Crystal record: La3Co3Sb4 (I-43d)

The starting structure is that of La3Cu3Sb4 (I-43d), with Cu replaced by Co.

Method
VASP relaxed the atoms and the lattice in PBE, with PBE PAW potentials (Co, Sb, La), a 520 eV cutoff, Gaussian smearing of 0.1 eV and 4×4×4 k-points along the computed cell's own vectors. The spins are collinear and spin–orbit coupling is left out, so no moment has an orbital part. An atom's moment is the part within a sphere round it, so the atoms' moments needn't add up to the cell's. In a test, such moments on V to Ni lay typically 0.2 to 0.4 μB from measured ordered moments. In a test, a search of spin orders like the one below ended with antiparallel spins for three in four known antiferromagnets, and with parallel ones for seven in eight ferromagnets.

Computing times, on virtual CPUs of a shared Intel Xeon server
Method | k-points | Work | Runs | Total CPU time
PBE (VASP) | 4×4×4 | 1 cell of 20 atoms, relaxed | 4 | 15 h
A total includes any relaxation, mostly from another method's geometry, and further runs for band edges, spin states, other properties or references, whose cells and meshes can differ.

The PBE formation energy is against the pure elements, each relaxed by the same method, and has no fitted corrections. In a test on known compounds, such values lay typically 0.05 eV per atom from measured enthalpies, and over 0.18 in one case of ten. It doesn't show whether the crystal is stable against other compounds.

Structure
The crystal is cubic (I-43d). Its 20-atom cell in JSON:
{"lattice_angstrom": [[-4.8903, 4.8903, 4.8903], [4.8903, -4.8903, 4.8903], [4.8903, 4.8903, -4.8903]], "species": ["Co", "Co", "Co", "Co", "Co", "Co", "Sb", "Sb", "Sb", "Sb", "Sb", "Sb", "Sb", "Sb", "La", "La", "La", "La", "La", "La"], "fractional": [[0.375, 0.25, 0.625], [0.125, 0.75, 0.875], [0.25, 0.625, 0.375], [0.75, 0.875, 0.125], [0.625, 0.375, 0.25], [0.875, 0.125, 0.75], [0.6472, 0.5, 0.0], [0.5, 0.0, 0.6472], [0.0, 0.6472, 0.5], [0.8528, 0.8528, 0.8528], [0.5, 0.0, 0.1472], [0.1472, 0.5, 0.0], [0.0, 0.1472, 0.5], [0.3528, 0.3528, 0.3528], [0.875, 0.25, 0.125], [0.625, 0.75, 0.375], [0.25, 0.125, 0.875], [0.75, 0.375, 0.625], [0.125, 0.875, 0.25], [0.375, 0.625, 0.75]]}

Spin moments in μB, in the same order of atoms:
PBE: 1.03 1.03 1.03 1.03 1.03 1.03 0.04 0.04 0.04 0.04 0.04 0.04 0.04 0.04 0.03 0.03 0.03 0.03 0.03 0.03

Results
Property | Method and value
Net spin moment of the 20-atom cell | PBE gives 7.46 μB
Formation energy | PBE gives −0.647 eV/atom
Volume | PBE gives 23.39 Å³ per atom

In PBE the state given has parallel spins, and no gap or one of under 0.1 eV. Its spins started with sizes of 2.5 μB on Co. The crystal was first relaxed from a start with parallel spins, and one other pattern of signs was then tried at that geometry. The first state is the one given. The other had antiparallel spins that cancel, and lay 30 meV per atom of Co above it. An order that wasn't tried may lie lower. The relaxation kept the symmetry of the atoms and their starting spins. Any distortions of under 0.02 Å were then averaged out.